Crystal record: VAsSe3 (C2/m)

VAsSe3 was modelled from CoAsSe3 (C2/m; itself made from NiPS3 by substitution) by replacing Co by V.

rev-vdW-DF2: plane-wave DFT (VASP), gave the structure

Computing times, on virtual CPUs of a shared server
Method | k-points | One run
rev-vdW-DF2 (VASP) | 6×6×5 | 1.9 min on 16 CPUs
One run is the wall time to compute the 10-atom cell from scratch, at fixed geometry with those k-points, plus any analysis of its bands, orbitals and charges, which differs between methods.

A machine-learned potential finds that this structure, once disturbed, distorts and gains at least 31 meV per atom. The density of states is a broadened average over interpolated bands, and can be 20% or more from the value at the Fermi level itself. Bulk VAsSe3 was computed with parallel spins. At its relaxed geometry under rev-vdW-DF2, one antiparallel start ends about 55 meV per magnetic atom higher, and no other order was tried.

The crystal is monoclinic (C2/m). Its primitive cell in extended XYZ format, in Å:
10
Lattice="-6.585 0.1912 -0.038 3.441 -5.6176 -0.038 1.0005 1.7268 6.2906" pbc="T T T"
V 0.258 -3.773 -0.038
V -3.402 -1.653 -0.038
As -0.013 -0.023 1.274
As -2.13 -3.676 4.941
Se 1.343 -2.199 1.602
Se 0.432 -3.771 4.613
Se -0.212 -0.365 4.783
Se -1.932 -3.334 1.431
Se -2.576 0.072 1.602
Se -3.487 -1.501 4.613

Property | rev-vdW-DF2
Formation energy (eV/atom) | −0.309
Spin moment per atom (μB) | 0.29
Volume per atom (Å³) | 22.77
Density of states at E_F (states/eV per atom) | 0.66

It has no band gap in rev-vdW-DF2, and the states at the Fermi level are mainly V d and Se p.